Relaxed structures: WMo3S6Te2

In WMo3S6Te2, one Mo atom in 9 (site 1 of 3) was replaced by Cr, Fe or Re. All runs used one cell of 36 atoms, in which the atoms and the lattice relaxed.

Cr substituting for Mo (site 1 of 3) in WMo3S6Te2 (P3m1), 1 in 9, relaxed in r2SCAN+rVV10:
{"group": "P31m", "cell": {"a": 5.631, "c": 25.779}, "sites": [["Cr", "1a", 0, 0, 0.1187], ["Mo", "1a", 0, 0, 0.6447], ["Mo", "2b", "1/3", "2/3", 0.1187], ["Mo", "2b", "1/3", "2/3", 0.6447], ["Mo", "3c", 0, 0.6666, 0.882], ["S", "1a", 0, 0, 0.2963], ["S", "1a", 0, 0, 0.8225], ["S", "1a", 0, 0, 0.9413], ["S", "2b", "1/3", "2/3", 0.2961], ["S", "2b", "1/3", "2/3", 0.8225], ["S", "2b", "1/3", "2/3", 0.9414], ["S", "3c", 0, 0.6667, 0.7029], ["S", "3c", 0, 0.6781, 0.0611], ["S", "3c", 0, 0.6781, 0.1764], ["Te", "1a", 0, 0, 0.4298], ["Te", "2b", "1/3", "2/3", 0.4299], ["Te", "3c", 0, 0.6667, 0.5697], ["W", "3c", 0, 0.6665, 0.3547]]}

Cr substituting for Mo (site 1 of 3) in WMo3S6Te2 (P3m1), 1 in 9, relaxed in rVV10:
{"group": "P31m", "cell": {"a": 5.715, "c": 25.793}, "sites": [["Cr", "1a", 0, 0, 0.1185], ["Mo", "1a", 0, 0, 0.6456], ["Mo", "2b", "1/3", "2/3", 0.1185], ["Mo", "2b", "1/3", "2/3", 0.6456], ["Mo", "3c", 0, 0.6666, 0.8822], ["S", "1a", 0, 0, 0.2946], ["S", "1a", 0, 0, 0.8221], ["S", "1a", 0, 0, 0.9422], ["S", "2b", "1/3", "2/3", 0.2944], ["S", "2b", "1/3", "2/3", 0.8221], ["S", "2b", "1/3", "2/3", 0.9424], ["S", "3c", 0, 0.6667, 0.7045], ["S", "3c", 0, 0.6779, 0.0601], ["S", "3c", 0, 0.6779, 0.1768], ["Te", "1a", 0, 0, 0.4302], ["Te", "2b", "1/3", "2/3", 0.4303], ["Te", "3c", 0, 0.6667, 0.5694], ["W", "3c", 0, 0.6665, 0.3538]]}

Fe substituting for Mo (site 1 of 3) in WMo3S6Te2 (P3m1), 1 in 9, spin-polarized, relaxed in r2SCAN+rVV10:
{"group": "P31m", "cell": {"a": 5.656, "c": 25.66}, "sites": [["Fe", "1a", 0, 0, 0.1187], ["Mo", "1a", 0, 0, 0.6447], ["Mo", "2b", "1/3", "2/3", 0.1188], ["Mo", "2b", "1/3", "2/3", 0.6447], ["Mo", "3c", 0, 0.6666, 0.8828], ["S", "1a", 0, 0, 0.2954], ["S", "1a", 0, 0, 0.8232], ["S", "1a", 0, 0, 0.9422], ["S", "2b", "1/3", "2/3", 0.2951], ["S", "2b", "1/3", "2/3", 0.8232], ["S", "2b", "1/3", "2/3", 0.9424], ["S", "3c", 0, 0.6667, 0.703], ["S", "3c", 0, 0.6777, 0.1758], ["S", "3c", 0, 0.6778, 0.0617], ["Te", "1a", 0, 0, 0.4291], ["Te", "2b", "1/3", "2/3", 0.4291], ["Te", "3c", 0, 0.6667, 0.5696], ["W", "3c", 0, 0.6665, 0.3538]]}

Fe substituting for Mo (site 1 of 3) in WMo3S6Te2 (P3m1), 1 in 9, spin-polarized, relaxed in rVV10:
{"group": "P31m", "cell": {"a": 5.739, "c": 25.669}, "sites": [["Fe", "1a", 0, 0, 0.1184], ["Mo", "1a", 0, 0, 0.6457], ["Mo", "2b", "1/3", "2/3", 0.1184], ["Mo", "2b", "1/3", "2/3", 0.6457], ["Mo", "3c", 0, 0.6666, 0.8829], ["S", "1a", 0, 0, 0.2938], ["S", "1a", 0, 0, 0.8227], ["S", "1a", 0, 0, 0.943], ["S", "2b", "1/3", "2/3", 0.2936], ["S", "2b", "1/3", "2/3", 0.8227], ["S", "2b", "1/3", "2/3", 0.9433], ["S", "3c", 0, 0.6667, 0.7047], ["S", "3c", 0, 0.6797, 0.176], ["S", "3c", 0, 0.6797, 0.0609], ["Te", "1a", 0, 0, 0.4296], ["Te", "2b", "1/3", "2/3", 0.4296], ["Te", "3c", 0, 0.6667, 0.5693], ["W", "3c", 0, 0.6665, 0.353]]}

Re substituting for Mo (site 1 of 3) in WMo3S6Te2 (P3m1), 1 in 9, relaxed in r2SCAN+rVV10:
{"group": "P31m", "cell": {"a": 5.659, "c": 25.773}, "sites": [["Mo", "1a", 0, 0, 0.6445], ["Mo", "2b", "1/3", "2/3", 0.1188], ["Mo", "2b", "1/3", "2/3", 0.6445], ["Mo", "3c", 0, 0.6667, 0.8814], ["Re", "1a", 0, 0, 0.1188], ["S", "1a", 0, 0, 0.297], ["S", "1a", 0, 0, 0.8222], ["S", "1a", 0, 0, 0.9406], ["S", "2b", "1/3", "2/3", 0.2969], ["S", "2b", "1/3", "2/3", 0.8222], ["S", "2b", "1/3", "2/3", 0.9406], ["S", "3c", 0, 0.6667, 0.7026], ["S", "3c", 0, 0.6709, 0.0606], ["S", "3c", 0, 0.671, 0.1771], ["Te", "1a", 0, 0, 0.4303], ["Te", "2b", "1/3", "2/3", 0.4303], ["Te", "3c", 0, 0.6667, 0.5698], ["W", "3c", 0, 0.6666, 0.3553]]}

Re substituting for Mo (site 1 of 3) in WMo3S6Te2 (P3m1), 1 in 9, relaxed in rVV10:
{"group": "P31m", "cell": {"a": 5.743, "c": 25.776}, "sites": [["Mo", "1a", 0, 0, 0.6456], ["Mo", "2b", "1/3", "2/3", 0.1184], ["Mo", "2b", "1/3", "2/3", 0.6456], ["Mo", "3c", 0, 0.6666, 0.8818], ["Re", "1a", 0, 0, 0.1184], ["S", "1a", 0, 0, 0.2952], ["S", "1a", 0, 0, 0.8218], ["S", "1a", 0, 0, 0.9417], ["S", "2b", "1/3", "2/3", 0.2951], ["S", "2b", "1/3", "2/3", 0.8219], ["S", "2b", "1/3", "2/3", 0.9417], ["S", "3c", 0, 0.6667, 0.7043], ["S", "3c", 0, 0.6707, 0.0594], ["S", "3c", 0, 0.6707, 0.1774], ["Te", "1a", 0, 0, 0.4305], ["Te", "2b", "1/3", "2/3", 0.4305], ["Te", "3c", 0, 0.6667, 0.5695], ["W", "3c", 0, 0.6666, 0.3542]]}
